Relaxed structures from a DFT study of S on O's site in WO3 (P21/c)

They can include metastable forms and reference structures, such as a clean host or a free molecule. Learned potentials proposed many of the starting structures, and made any amorphous part.

A periodic cell (O119SW40, charge +2), relaxed in r2SCAN:
160
Lattice="5.0934 -10.3897 7.7434 -10.3788 -5.1948 -7.7494 5.4774 -10.3897 -7.7316" pbc="T T T"
W -3.643 -14.34 -13.964
O -1.017 -16.503 -11.581
S -4.122 -15.568 -11.605
O -6.27 -11.376 -11.557
O -2.628 -12.871 -9.995
O 0.026 -18.362 -9.918
O -2.567 -18.003 -9.932
W 1.552 -14.191 -9.944
O -5.296 -13.239 -9.883
O 0.01 -13.19 -9.896
W -3.783 -14.157 -9.552
W -1.073 -21.969 -9.399
O -2.271 -20.6 -9.442
W -1.045 -16.802 -9.393
O 0.434 -15.758 -9.366
O -2.264 -15.418 -9.43
W -6.375 -11.578 -9.404
W -1.054 -11.61 -9.393
O -4.855 -10.588 -9.426
O 0.422 -10.578 -9.358
O -2.27 -10.254 -9.449
O -7.536 -10.2 -9.437
O -4.931 -15.788 -9.015
O 1.52 -19.14 -7.781
O 1.577 -13.894 -7.75
O -3.771 -8.762 -7.794
O -1.142 -22.401 -7.696
O -1.148 -17.207 -7.688
O -3.746 -13.862 -7.703
O -1.187 -12.054 -7.697
O 4.076 -12.061 -7.665
O -6.426 -12.01 -7.699
O -6.421 -6.834 -7.718
O 5.247 -10.152 -6.424
O -7.9 -5.302 -6.177
O -0.038 -20.598 -6.067
W 1.455 -19.563 -6.079
O -0.04 -15.372 -6.112
W 1.431 -14.333 -6.056
O -5.342 -10.194 -6.074
O -0.055 -10.196 -6.104
W -3.848 -9.168 -6.087
W 1.403 -9.13 -6.058
O 2.641 -20.944 -6.044
O -2.661 -15.728 -6.046
O 2.657 -15.686 -5.995
O 5.239 -15.37 -6.047
O -2.652 -10.544 -6.041
W -3.87 -14.403 -5.905
O 2.65 -10.501 -5.939
W 4.144 -11.729 -5.746
O 0.351 -23.231 -5.562
O 0.361 -17.979 -5.561
O 0.363 -12.76 -5.556
O 5.66 -12.725 -5.627
O -4.94 -7.579 -5.573
O 0.345 -7.575 -5.57
W -6.449 -6.56 -5.552
O 2.907 -23.568 -5.453
W -1.16 -22.166 -5.523
O -2.339 -18.321 -5.517
O 2.946 -18.328 -5.53
W -1.147 -16.972 -5.533
W 4.111 -16.944 -5.511
O -2.332 -13.152 -5.463
O -4.931 -12.785 -5.537
W -6.464 -11.769 -5.525
W -1.182 -11.761 -5.512
O -7.627 -7.928 -5.54
O -2.344 -7.946 -5.528
O 2.936 -7.931 -5.518
W -1.194 -6.553 -5.515
O 2.991 -13.052 -5.407
O 4.668 -10.872 -3.984
O 1.398 -19.803 -3.921
O -3.935 -14.677 -3.93
O 1.369 -14.602 -3.915
O 6.645 -14.554 -3.905
O -3.897 -9.411 -3.921
O 1.337 -9.399 -3.903
O -3.939 -4.243 -3.908
O 4.079 -21.757 -3.806
O -1.181 -16.511 -3.839
O 4.095 -16.549 -3.801
O -6.494 -11.339 -3.823
O -1.168 -11.308 -3.818
O -1.197 -6.155 -3.808
O -2.75 -12.801 -2.326
O 2.545 -12.79 -2.274
W 1.356 -19.393 -2.214
W 6.623 -19.367 -2.182
O -0.164 -18.366 -2.191
O -2.771 -17.993 -2.226
O 2.527 -18.011 -2.189
O 7.808 -18.008 -2.2
W -3.908 -14.156 -2.202
W 1.362 -14.17 -2.215
W 6.629 -14.17 -2.194
O -5.439 -13.172 -2.203
O -0.161 -13.163 -2.165
O 5.108 -13.101 -2.16
W -3.921 -8.993 -2.218
W 1.354 -8.998 -2.194
O -2.76 -7.611 -2.201
O 2.51 -7.609 -2.198
W 1.345 -3.783 -2.207
O -2.773 -2.405 -2.238
O 5.115 -18.359 -2.135
O -0.167 -7.988 -2.123
O -0.185 -2.78 -2.144
O 8.121 -20.611 -1.661
W -1.241 -16.787 -1.671
O 0.241 -15.743 -1.651
O 5.51 -15.734 -1.656
O -2.455 -15.41 -1.714
O 2.829 -15.396 -1.687
O -5.052 -10.562 -1.67
O 2.841 -10.255 -1.74
O -2.453 -10.225 -1.693
O 0.25 -5.375 -1.657
O -2.443 -5.012 -1.697
W 4.013 -16.774 -1.641
O -5.061 -15.753 -1.609
W -1.247 -11.588 -1.648
O 0.242 -10.573 -1.608
W -1.252 -6.394 -1.643
W 4.002 -11.638 -1.49
O -3.866 -13.794 -0.161
O 6.639 -19.148 -0.025
O 1.375 -13.902 -0.031
O 6.603 -13.93 -0.029
O -1.386 -12.056 0.042
O 1.363 -8.785 -0.024
O 1.337 -3.552 -0.047
O 3.939 -17.188 0.062
O -1.345 -6.789 0.065
O 3.77 -12.127 0.165
O -0.239 -15.384 1.618
O 2.441 -15.725 1.716
O 7.74 -15.72 1.723
O 5.038 -15.382 1.68
W 1.237 -14.351 1.662
W 6.532 -14.358 1.677
O -0.253 -10.219 1.665
O 5.029 -10.204 1.667
W 1.224 -9.17 1.683
O 2.443 -5.342 1.705
W 1.264 -3.966 1.658
O 2.436 -10.551 1.786
O 0.14 -12.793 2.174
O 5.419 -12.771 2.19
W -1.392 -11.791 2.224
O 2.756 -7.954 2.226
O 0.157 -7.591 2.169
W 3.879 -11.79 2.282
O 2.733 -13.164 2.355
O 6.459 -14.594 3.832
O 1.161 -9.421 3.851
O 3.932 -11.31 3.987
W 3.834 -11.573 6.052

A periodic cell (O119SW40, charge +4), relaxed in r2SCAN:
160
Lattice="5.0934 -10.3897 7.7434 -10.3788 -5.1948 -7.7494 5.4774 -10.3897 -7.7316" pbc="T T T"
W -3.75 -14.316 -13.888
O -6.316 -11.326 -11.569
O -1.024 -16.604 -11.53
S -2.128 -13.936 -11.402
O -2.472 -12.859 -10.22
O -5.166 -13.191 -9.997
O 0.037 -18.404 -9.867
O -2.581 -17.98 -9.915
W 1.57 -14.187 -9.935
O 0.068 -13.142 -9.892
O -4.836 -15.811 -9.485
W -3.885 -14.325 -9.457
O -2.237 -10.247 -9.462
W -1.075 -21.948 -9.386
O -2.212 -20.559 -9.404
W -1.027 -16.832 -9.383
O 0.45 -15.782 -9.424
O -2.217 -15.383 -9.357
W -6.345 -11.561 -9.42
W -0.975 -11.537 -9.387
O -4.82 -10.58 -9.419
O -7.508 -10.194 -9.426
O 0.512 -10.543 -9.335
O 1.551 -19.183 -7.763
O 1.509 -13.988 -7.78
O -3.709 -8.739 -7.791
O -1.116 -22.407 -7.691
O -1.115 -17.219 -7.674
O -3.773 -13.84 -7.733
O -6.377 -12.013 -7.72
O -1.156 -12.02 -7.71
O 4.157 -11.985 -7.685
O -6.524 -6.803 -7.677
O -0.067 -20.589 -6.067
W 1.451 -19.594 -6.062
O -2.706 -15.768 -6.056
O -0.116 -15.381 -6.056
O 5.18 -15.383 -6.054
W 1.427 -14.407 -6.079
O 2.6 -10.574 -6.055
O -0.089 -10.172 -6.074
O -5.345 -10.11 -6.08
W 1.441 -9.181 -6.082
W -3.713 -9.099 -6.082
O -5.409 -5.009 -6.062
O 2.589 -21.041 -6.014
O 2.575 -15.803 -6.031
O -2.676 -10.566 -6.043
O 5.185 -10.151 -6.033
O -8.017 -5.25 -5.896
W -3.848 -14.415 -5.836
O -2.338 -18.358 -5.556
O 0.366 -12.784 -5.574
O 5.619 -12.773 -5.555
W -6.325 -11.591 -5.551
O -7.662 -7.954 -5.563
O -4.957 -7.581 -5.578
O 0.345 -7.577 -5.551
O 0.319 -23.202 -5.509
W -1.22 -22.135 -5.525
O 2.975 -18.404 -5.531
O 0.371 -17.992 -5.549
W -1.13 -16.989 -5.526
W 4.115 -16.99 -5.509
O -2.323 -13.163 -5.545
O 2.947 -13.208 -5.542
O -4.912 -12.737 -5.54
W -1.138 -11.776 -5.518
W 4.079 -11.817 -5.527
O 2.932 -7.954 -5.517
O -2.322 -7.941 -5.539
W -6.467 -6.604 -5.518
W -1.112 -6.508 -5.525
O 2.758 -23.546 -5.058
O 1.385 -19.8 -3.917
O -3.887 -14.645 -3.937
O 1.343 -14.644 -3.904
O 6.682 -14.604 -3.909
O -3.893 -9.405 -3.922
O 1.391 -9.427 -3.911
O -3.91 -4.208 -3.91
O 4.216 -21.626 -3.814
O -1.232 -16.58 -3.823
O 4.07 -16.553 -3.812
O -1.18 -11.379 -3.808
O 4.019 -11.385 -3.818
O -6.455 -11.283 -3.834
O -1.189 -6.143 -3.815
W 1.357 -19.376 -2.213
W 6.663 -19.333 -2.205
O 5.133 -18.359 -2.169
O -2.805 -18.021 -2.182
O 2.532 -18.001 -2.194
O 7.821 -17.948 -2.206
W 1.206 -14.384 -2.178
W -3.944 -14.166 -2.179
W 6.622 -14.171 -2.211
O -5.452 -13.191 -2.206
O 5.103 -13.172 -2.197
O -2.781 -12.805 -2.208
W -3.918 -9.04 -2.21
W 1.378 -8.983 -2.214
O -0.154 -8.002 -2.163
O -2.763 -7.617 -2.2
O 2.558 -7.613 -2.227
W 1.261 -3.885 -2.204
O -0.176 -2.799 -2.192
O -2.742 -2.411 -2.189
O -0.175 -18.392 -2.141
O -0.201 -13.222 -2.148
O 2.427 -12.825 -2.136
O 8.178 -20.557 -1.683
W -1.408 -16.894 -1.659
W 4.033 -16.772 -1.652
O 0.231 -15.863 -1.689
O -4.995 -15.787 -1.693
O 5.552 -15.763 -1.663
O -2.422 -15.392 -1.704
O 2.854 -15.383 -1.699
W 3.801 -11.754 -1.7
O -4.992 -10.608 -1.678
O -2.398 -10.212 -1.712
O 2.875 -10.196 -1.679
O 0.266 -5.429 -1.675
O -2.414 -5.02 -1.685
W -1.219 -11.596 -1.633
O 0.281 -10.597 -1.618
W -1.297 -6.448 -1.649
O -3.951 -13.889 -0.096
O 6.628 -19.114 -0.03
O 1.277 -14.004 -0.038
O 6.591 -13.929 -0.045
O 3.935 -12.027 0.029
O 1.389 -8.683 -0.036
O 1.288 -3.58 -0.048
O 3.952 -17.184 0.052
O -1.383 -12.022 0.079
O -1.337 -6.838 0.054
O 2.389 -15.763 1.723
O 7.692 -15.746 1.687
O 5.005 -15.35 1.676
W 1.201 -14.404 1.67
W 6.539 -14.318 1.657
O 2.422 -10.545 1.67
O -0.22 -10.105 1.676
O 5.012 -10.15 1.689
W 1.465 -8.995 1.682
O 2.413 -5.375 1.689
W 1.223 -3.998 1.655
O 2.708 -13.156 2.199
O 0.062 -12.808 2.157
O 5.422 -12.769 2.165
W 3.869 -11.791 2.204
W -1.191 -11.499 2.178
O 2.841 -7.925 2.182
O 0.18 -7.572 2.188
O 6.465 -14.629 3.828
O 1.233 -9.385 3.825
O 3.871 -11.353 3.903
W 3.833 -11.569 6.084

A periodic cell (O119SW40, charge +1, atomic moments summing to 0.7 μB), relaxed in r2SCAN:
160
Lattice="5.0934 -10.3897 7.7434 -10.3788 -5.1948 -7.7494 5.4774 -10.3897 -7.7316" pbc="T T T"
W -3.653 -14.383 -13.924
O -1.056 -16.517 -11.583
O -6.291 -11.401 -11.562
S -3.681 -15.344 -11.549
W 1.539 -14.211 -9.959
O 0.02 -18.396 -9.94
O -2.574 -17.988 -9.907
O -5.269 -13.227 -9.888
O 0.003 -13.212 -9.912
O -2.605 -12.812 -9.941
W -3.752 -14.104 -9.53
W -1.072 -21.975 -9.407
O -2.238 -20.591 -9.423
W -1.053 -16.809 -9.364
O 0.469 -15.811 -9.414
W -6.39 -11.571 -9.411
W -1.029 -11.595 -9.4
O -4.843 -10.609 -9.434
O 0.466 -10.595 -9.395
O -7.523 -10.188 -9.428
O -2.232 -10.233 -9.441
O -2.194 -15.397 -9.267
O -4.91 -15.771 -9.156
O 1.495 -19.167 -7.783
O 1.521 -13.962 -7.786
O -3.792 -8.78 -7.796
O -1.121 -22.418 -7.704
O -1.088 -17.272 -7.668
O -3.741 -13.873 -7.669
O -6.429 -12.012 -7.707
O -1.146 -12.038 -7.701
O 4.098 -12.038 -7.696
O -6.401 -6.869 -7.717
O 5.21 -10.196 -6.171
O -7.931 -5.361 -6.232
O 2.614 -20.986 -6.058
O -0.066 -20.605 -6.053
W 1.454 -19.596 -6.08
O -0.089 -15.397 -6.088
W 1.426 -14.388 -6.084
O -2.678 -10.585 -6.063
O -5.363 -10.199 -6.068
O -0.08 -10.192 -6.087
W -3.844 -9.199 -6.09
W 1.424 -9.177 -6.086
O -2.693 -15.78 -6.038
O 2.604 -15.768 -6.039
O 5.203 -15.382 -6.035
O 2.605 -10.567 -6.038
W -3.865 -14.431 -5.882
O 0.361 -23.229 -5.551
O 2.954 -18.377 -5.558
O 0.356 -12.788 -5.573
O 5.62 -12.772 -5.576
O -2.337 -7.982 -5.562
O -7.644 -7.944 -5.562
O -4.947 -7.598 -5.553
O 0.355 -7.595 -5.564
W -6.45 -6.586 -5.557
O 2.931 -23.592 -5.541
W -1.154 -22.193 -5.53
O -2.331 -18.367 -5.533
O 0.37 -18.004 -5.521
W -1.14 -17.006 -5.524
W 4.112 -16.98 -5.526
O -2.33 -13.175 -5.483
O 2.944 -13.169 -5.505
O -4.953 -12.797 -5.527
W -6.475 -11.777 -5.536
W -1.167 -11.789 -5.528
W 4.086 -11.779 -5.527
O 2.955 -7.981 -5.549
W -1.173 -6.591 -5.534
O 1.413 -19.832 -3.92
O -3.913 -14.683 -3.923
O 1.365 -14.632 -3.928
O 6.676 -14.576 -3.9
O -3.88 -9.423 -3.932
O 1.38 -9.422 -3.916
O -3.926 -4.255 -3.929
O 4.071 -21.79 -3.818
O 4.064 -16.575 -3.817
O -1.215 -16.545 -3.829
O -6.522 -11.348 -3.832
O -1.185 -11.341 -3.828
O 4.109 -11.323 -3.818
O -1.213 -6.184 -3.826
O -2.776 -12.823 -2.274
W 1.349 -19.406 -2.216
W 6.637 -19.371 -2.206
O -0.176 -18.397 -2.209
O 5.107 -18.387 -2.168
O -2.791 -18.002 -2.206
O 2.513 -18.018 -2.182
O 7.793 -17.986 -2.203
W -3.944 -14.187 -2.18
W 1.34 -14.202 -2.225
W 6.63 -14.18 -2.19
O -5.463 -13.196 -2.231
O -0.186 -13.201 -2.182
O 5.117 -13.159 -2.153
O 2.504 -12.82 -2.225
W -3.932 -9.004 -2.227
W 1.349 -9.009 -2.209
O -0.173 -8.002 -2.163
O -2.77 -7.617 -2.191
O 2.511 -7.611 -2.196
W 1.316 -3.788 -2.213
O -0.203 -2.802 -2.193
O -2.793 -2.414 -2.233
O 8.133 -20.589 -1.686
W -1.257 -16.807 -1.67
W 4.02 -16.793 -1.66
O -5.048 -15.786 -1.656
O 0.249 -15.791 -1.668
O 5.534 -15.773 -1.686
O -2.443 -15.42 -1.685
O 2.843 -15.415 -1.699
W -1.255 -11.606 -1.669
O -5.029 -10.598 -1.697
O 0.247 -10.595 -1.659
O -2.44 -10.23 -1.701
O 2.824 -10.228 -1.686
W -1.254 -6.407 -1.663
O 0.267 -5.405 -1.683
O -2.419 -5.01 -1.713
W 4.004 -11.612 -1.599
O -3.969 -13.861 -0.145
O 1.29 -3.57 -0.053
O 6.606 -19.147 -0.047
O 3.962 -17.205 0.047
O 1.339 -13.955 -0.05
O 6.606 -13.972 -0.028
O -1.356 -12.048 0.031
O 1.316 -8.778 -0.041
O -1.33 -6.806 0.046
O 3.846 -12.092 0.086
O -0.27 -15.397 1.635
W 1.242 -14.394 1.648
O 2.418 -15.776 1.687
O 7.715 -15.773 1.713
O 5.021 -15.396 1.686
W 6.538 -14.391 1.677
O 2.412 -10.581 1.713
O -0.276 -10.216 1.672
O 5.014 -10.205 1.671
W 1.233 -9.196 1.663
O 2.414 -5.352 1.696
W 1.231 -3.971 1.657
O 0.152 -12.807 2.161
O 5.429 -12.794 2.173
W -1.371 -11.81 2.204
W 3.892 -11.819 2.225
O 2.745 -7.97 2.193
O 0.153 -7.602 2.172
O 2.738 -13.2 2.268
O 6.474 -14.614 3.827
O 1.186 -9.42 3.823
O 3.897 -11.349 3.92
W 3.808 -11.594 6.081

A periodic cell (O119SW40, charge +3, atomic moments summing to 0.7 μB), relaxed in r2SCAN:
160
Lattice="5.0934 -10.3897 7.7434 -10.3788 -5.1948 -7.7494 5.4774 -10.3897 -7.7316" pbc="T T T"
O -1.037 -16.505 -11.592
S -4.273 -15.309 -11.616
O -6.244 -11.39 -11.556
O -2.596 -17.982 -9.957
W 1.537 -14.183 -9.966
O -2.63 -12.831 -9.952
O 0.009 -18.361 -9.916
O -0.003 -13.181 -9.902
O -5.281 -13.24 -9.822
O -2.25 -10.226 -9.45
W -1.082 -21.954 -9.403
O -2.269 -20.58 -9.434
W -1.053 -16.814 -9.409
O 0.408 -15.755 -9.39
O -2.292 -15.405 -9.441
W -3.738 -14.116 -9.39
W -6.355 -11.582 -9.39
W -1.048 -11.594 -9.386
O -4.843 -10.581 -9.416
O 0.439 -10.574 -9.364
O -7.526 -10.202 -9.447
O -4.897 -15.783 -9.001
O 1.52 -19.145 -7.786
O 1.551 -13.922 -7.782
O 4.034 -12.117 -7.769
O -3.769 -8.762 -7.79
O -1.131 -22.398 -7.702
O -1.168 -17.202 -7.703
O -6.43 -11.989 -7.681
O -1.183 -12.034 -7.689
O -6.427 -6.817 -7.722
O -3.704 -13.782 -7.62
O 5.258 -10.166 -6.473
W 1.448 -24.733 -6.257
O -7.933 -5.315 -6.156
O -0.042 -20.594 -6.065
W 1.459 -19.561 -6.083
O -0.075 -15.374 -6.118
W 1.415 -14.355 -6.084
O -5.346 -10.19 -6.067
O -0.017 -10.21 -6.103
W -3.845 -9.177 -6.086
O 2.626 -20.959 -6.049
O -2.679 -15.729 -6.038
O 2.613 -15.726 -6.011
O 5.204 -15.352 -6.043
W 4.092 -11.799 -5.997
O -2.643 -10.545 -6.036
W 1.411 -9.115 -6.046
O 2.704 -10.505 -5.876
W -3.882 -14.418 -5.789
O 0.367 -23.239 -5.58
O 0.355 -17.979 -5.574
O 0.363 -12.771 -5.571
O 5.645 -12.694 -5.611
O -4.936 -7.576 -5.572
O 0.355 -7.58 -5.608
W -6.451 -6.578 -5.559
O 2.909 -23.585 -5.469
W -1.144 -22.162 -5.524
O -2.347 -18.326 -5.53
O 2.948 -18.345 -5.538
W -1.151 -16.975 -5.539
W 4.101 -16.945 -5.518
O 2.991 -13.118 -5.509
O -4.951 -12.783 -5.502
W -6.482 -11.759 -5.52
W -1.173 -11.767 -5.509
O -7.633 -7.935 -5.549
O -2.337 -7.949 -5.534
O 2.956 -7.932 -5.513
W -1.205 -6.547 -5.53
O -2.331 -13.149 -5.418
O 1.396 -19.796 -3.919
O -3.948 -14.717 -3.908
O 1.369 -14.584 -3.929
O 6.635 -14.557 -3.91
O 4.742 -10.846 -3.892
O -3.901 -9.402 -3.923
O 1.332 -9.376 -3.899
O -3.968 -4.24 -3.93
O 4.071 -21.76 -3.815
O 4.079 -16.551 -3.807
O -1.187 -16.523 -3.843
O -6.517 -11.327 -3.818
O -1.135 -11.291 -3.82
O -1.184 -6.166 -3.821
O -2.749 -12.773 -2.362
O 2.544 -12.767 -2.281
O -2.787 -2.402 -2.291
W 1.359 -19.386 -2.213
W 6.61 -19.352 -2.183
O -0.165 -18.361 -2.184
O -2.77 -17.987 -2.218
O 2.517 -17.991 -2.191
O 7.802 -17.995 -2.191
W 1.366 -14.15 -2.232
W 6.617 -14.171 -2.201
W -3.887 -14.118 -2.169
O -5.43 -13.165 -2.208
O -0.165 -13.153 -2.173
O 5.098 -13.096 -2.172
W -3.921 -8.99 -2.22
W 1.35 -8.973 -2.192
O -2.773 -7.6 -2.206
O 2.515 -7.597 -2.193
W 1.362 -3.789 -2.212
O -0.18 -2.782 -2.181
O 5.106 -18.354 -2.124
O -0.175 -7.981 -2.119
O 2.87 -10.234 -1.762
O 8.138 -20.605 -1.711
W -1.234 -16.781 -1.678
O 0.243 -15.733 -1.666
O 5.507 -15.732 -1.667
O -2.448 -15.392 -1.727
O 2.83 -15.374 -1.698
W -1.224 -11.565 -1.659
O -5.05 -10.56 -1.679
O -2.438 -10.207 -1.71
W -1.26 -6.379 -1.652
O 0.246 -5.369 -1.669
O -2.454 -5.003 -1.728
W 3.998 -16.76 -1.649
O -5.057 -15.752 -1.621
O 0.268 -10.566 -1.595
W 4.021 -11.612 -1.52
O -3.837 -13.768 -0.19
O 1.312 -3.551 -0.052
O 6.678 -19.179 -0.02
O 1.372 -13.9 -0.038
O 6.601 -13.934 -0.034
O -1.391 -12.046 0.025
O 1.363 -8.779 -0.025
O 3.925 -17.167 0.056
O 3.767 -12.103 0.145
O -1.358 -6.77 0.056
O -0.262 -15.385 1.591
O 5.023 -10.188 1.64
O 2.431 -15.726 1.723
O 7.745 -15.736 1.712
O 5.044 -15.382 1.679
W 1.208 -14.357 1.651
W 6.549 -14.375 1.667
O -0.266 -10.213 1.663
W 1.214 -9.165 1.681
O 2.414 -5.331 1.709
W 1.233 -3.954 1.657
O 2.422 -10.549 1.776
O 0.139 -12.79 2.159
O 5.409 -12.769 2.161
W -1.401 -11.791 2.218
W 3.873 -11.807 2.19
O 2.741 -7.946 2.225
O 0.148 -7.579 2.156
O 2.737 -13.165 2.332
O 6.476 -14.589 3.824
O 1.151 -9.399 3.848
O 3.947 -11.281 3.935
W 3.855 -11.541 5.849

A periodic cell (O119SW40, charge +6), relaxed in r2SCAN:
160
Lattice="5.0934 -10.3897 7.7434 -10.3788 -5.1948 -7.7494 5.4774 -10.3897 -7.7316" pbc="T T T"
W -3.64 -14.299 -13.935
O -0.984 -16.609 -11.572
O -6.297 -11.37 -11.566
W 1.531 -14.177 -9.954
O -5.238 -13.297 -9.974
O -2.626 -17.992 -9.949
O -0.032 -13.176 -9.917
O -2.631 -12.664 -9.901
O -0.028 -18.381 -9.839
O -4.828 -15.9 -9.762
O -2.363 -15.346 -9.709
W -1.094 -16.813 -9.458
O -4.791 -10.628 -9.457
O -2.15 -10.146 -9.459
W -0.902 -22.223 -9.423
O -2.131 -20.628 -9.428
O 0.36 -15.746 -9.42
W -3.662 -14.008 -9.426
W -6.35 -11.58 -9.428
W -0.948 -11.583 -9.38
O -7.498 -10.194 -9.445
O 1.515 -19.183 -7.799
O 1.467 -13.952 -7.79
O 4.093 -12.049 -7.768
O -3.757 -8.799 -7.809
O -1.028 -22.5 -7.698
O -1.281 -17.094 -7.74
O -3.753 -13.87 -7.683
O -6.388 -12.031 -7.731
O -1.126 -11.991 -7.689
O -6.538 -6.854 -7.721
O -0.063 -20.606 -6.06
W 1.44 -19.564 -6.091
O -0.135 -15.385 -6.08
W 1.374 -14.395 -6.09
O -5.352 -10.203 -6.08
O -0.031 -10.195 -6.061
O 5.283 -10.156 -6.1
W -3.851 -9.191 -6.1
O 2.607 -20.957 -6.023
O 2.573 -15.75 -6.038
O -2.72 -15.737 -6.012
O 5.187 -15.391 -6.043
W 4.015 -11.813 -5.961
O -2.65 -10.55 -6.02
O 2.666 -10.534 -5.954
W 1.379 -9.074 -6.043
O -7.983 -5.292 -5.938
W -3.905 -14.402 -5.755
O -2.381 -18.364 -5.582
O 0.305 -17.988 -5.631
O 2.948 -13.169 -5.555
O 0.354 -12.78 -5.556
O 5.606 -12.763 -5.589
O -7.663 -7.958 -5.555
O -4.954 -7.588 -5.638
O 0.334 -7.566 -5.583
W -6.474 -6.607 -5.55
O 2.908 -23.55 -5.454
O 0.384 -23.23 -5.471
W -1.145 -22.17 -5.519
O 2.91 -18.347 -5.54
W -1.202 -16.991 -5.549
W 4.085 -16.961 -5.504
O -2.344 -13.154 -5.488
O -4.951 -12.789 -5.543
W -1.166 -11.772 -5.501
W -6.504 -11.748 -5.547
O -2.351 -7.951 -5.547
O 2.963 -7.954 -5.528
W -1.249 -6.529 -5.529
O 1.404 -19.784 -3.907
O -3.921 -14.721 -3.899
O 6.756 -14.681 -3.886
O 1.302 -14.635 -3.911
O 4.302 -11.276 -3.878
O -3.958 -9.375 -3.92
O 1.382 -9.395 -3.881
O -3.947 -4.22 -3.919
O 4.101 -21.731 -3.792
O -1.246 -16.625 -3.828
O 4.03 -16.534 -3.802
O -6.502 -11.384 -3.831
O -1.166 -11.335 -3.803
O -1.257 -6.138 -3.824
S 5.701 -11.647 -3.285
O 5.2 -12.933 -2.516
O -2.795 -12.764 -2.292
W 1.466 -19.47 -2.19
W 6.597 -19.301 -2.187
O -2.871 -18.013 -2.192
O 2.461 -17.94 -2.179
O 7.79 -17.936 -2.158
W 1.112 -14.403 -2.187
W 6.876 -14.425 -2.155
O -5.434 -13.298 -2.203
O -0.243 -13.2 -2.163
O 2.382 -12.761 -2.197
W -3.981 -9.035 -2.208
W 1.285 -8.912 -2.196
O -0.251 -7.988 -2.211
O -2.843 -7.579 -2.196
O 2.49 -7.575 -2.192
W 1.206 -3.949 -2.22
O -0.22 -2.843 -2.227
O -2.815 -2.387 -2.232
O -0.201 -18.47 -2.117
O 5.091 -18.318 -2.144
W -3.713 -14.266 -2.137
O -2.364 -15.386 -1.757
O 8.189 -20.545 -1.721
W -1.356 -17.115 -1.718
W 3.941 -16.723 -1.67
O 0.189 -15.875 -1.717
O -5.003 -15.831 -1.671
O 5.457 -15.649 -1.699
O 2.798 -15.32 -1.689
W -1.23 -11.538 -1.659
O -5.001 -10.638 -1.703
O -2.422 -10.164 -1.742
W -1.394 -6.439 -1.66
O 0.229 -5.459 -1.7
O -2.469 -4.984 -1.68
O 5.616 -20.951 -1.611
W 3.634 -11.687 -1.613
O 0.289 -10.578 -1.627
O 2.856 -10.121 -1.565
O -3.904 -13.883 -0.16
O 1.269 -13.954 -0.064
O 6.56 -13.958 -0.091
O 1.259 -3.594 -0.067
O 6.636 -19.147 -0.017
O 3.917 -17.141 0.028
O -1.393 -11.995 0.028
O 1.254 -8.724 -0.043
O -1.386 -6.821 0.039
O 3.893 -12.098 0.059
O 7.72 -15.773 1.643
O -0.307 -15.399 1.614
W 1.159 -14.365 1.641
W 6.537 -14.405 1.621
W 1.203 -3.972 1.643
O 2.391 -15.731 1.708
O 5.015 -15.384 1.671
O 2.412 -10.551 1.679
O -0.276 -10.201 1.692
O 5 -10.18 1.661
W 1.222 -9.162 1.658
O 2.418 -5.349 1.668
O 5.398 -12.788 2.144
O 2.721 -13.156 2.226
O 0.124 -12.792 2.16
W -1.39 -11.752 2.238
W 3.882 -11.813 2.177
O 2.73 -7.953 2.178
O 0.116 -7.591 2.191
O 6.462 -14.652 3.81
O 3.891 -11.325 3.918
O 1.185 -9.365 3.854
W 3.842 -11.517 5.864
